Relaxed structures: CdHgAsI

One point defect at a time was put into CdHgAsI: I vacancy; Hg vacancy; I-on-Hg antisite. The perfect cell has 28 atoms. Its lattice was held, and the atoms relaxed.

CdHgAsI (R3m), relaxed in PBE (VASP):
{"group": "R3m", "cell": {"a": 4.591, "c": 23.227}, "sites": [["As", "3a", 0, 0, 0.6327], ["Cd", "3a", 0, 0, 0.9769], ["Hg", "3a", 0, 0, 0.5229], ["I", "3a", 0, 0, 0.1175]]}

A neutral I vacancy in CdHgAsI (R3m), 28-atom cell, relaxed in PBE (VASP):
{"group": "R3", "cell": {"a": 12.147, "c": 23.227}, "sites": [["As", "3a", 0, 0, 0.9347], ["As", "9b", 0.0482, 0.8101, 0.606], ["As", "9b", 0.1446, 0.4285, 0.9364], ["Cd", "3a", 0, 0, 0.6051], ["Cd", "9b", 0.0501, 0.81, 0.2635], ["Cd", "9b", 0.1434, 0.4287, 0.591], ["Hg", "3a", 0, 0, 0.0458], ["Hg", "9b", 0.0435, 0.7964, 0.7161], ["Hg", "9b", 0.1083, 0.3878, 0.0443], ["I", "9b", 0.0494, 0.8097, 0.1241], ["I", "9b", 0.1429, 0.4281, 0.4554]]}

A neutral Hg vacancy in CdHgAsI (R3m), 28-atom cell, spin-polarized, relaxed in PBE (VASP):
{"group": "R3", "cell": {"a": 12.147, "c": 23.227}, "sites": [["As", "3a", 0, 0, 0.2153], ["As", "9b", 0.049, 0.8102, 0.8931], ["As", "9b", 0.1432, 0.4289, 0.2258], ["Cd", "3a", 0, 0, 0.8834], ["Cd", "9b", 0.0477, 0.8086, 0.5462], ["Cd", "9b", 0.1426, 0.4296, 0.876], ["Hg", "9b", 0.0615, 0.8009, 0.0025], ["Hg", "9b", 0.1456, 0.4224, 0.3357], ["I", "3a", 0, 0, 0.7396], ["I", "9b", 0.0509, 0.8036, 0.4087], ["I", "9b", 0.1379, 0.4266, 0.7379]]}

A neutral I-on-Hg antisite in CdHgAsI (R3m), 28-atom cell, relaxed in PBE (VASP):
{"group": "R3", "cell": {"a": 12.147, "c": 23.227}, "sites": [["As", "3a", 0, 0, 0.2044], ["As", "9b", 0.0488, 0.8091, 0.8936], ["As", "9b", 0.1439, 0.427, 0.2271], ["Cd", "3a", 0, 0, 0.8863], ["Cd", "9b", 0.05, 0.8118, 0.5516], ["Cd", "9b", 0.1396, 0.4251, 0.8698], ["Hg", "9b", 0.0597, 0.5916, 0.6683], ["Hg", "9b", 0.1491, 0.4211, 0.3367], ["I", "3a", 0, 0, 0.3167], ["I", "3a", 0, 0, 0.74], ["I", "9b", 0.0537, 0.6116, 0.0842], ["I", "9b", 0.1297, 0.4233, 0.7364]]}
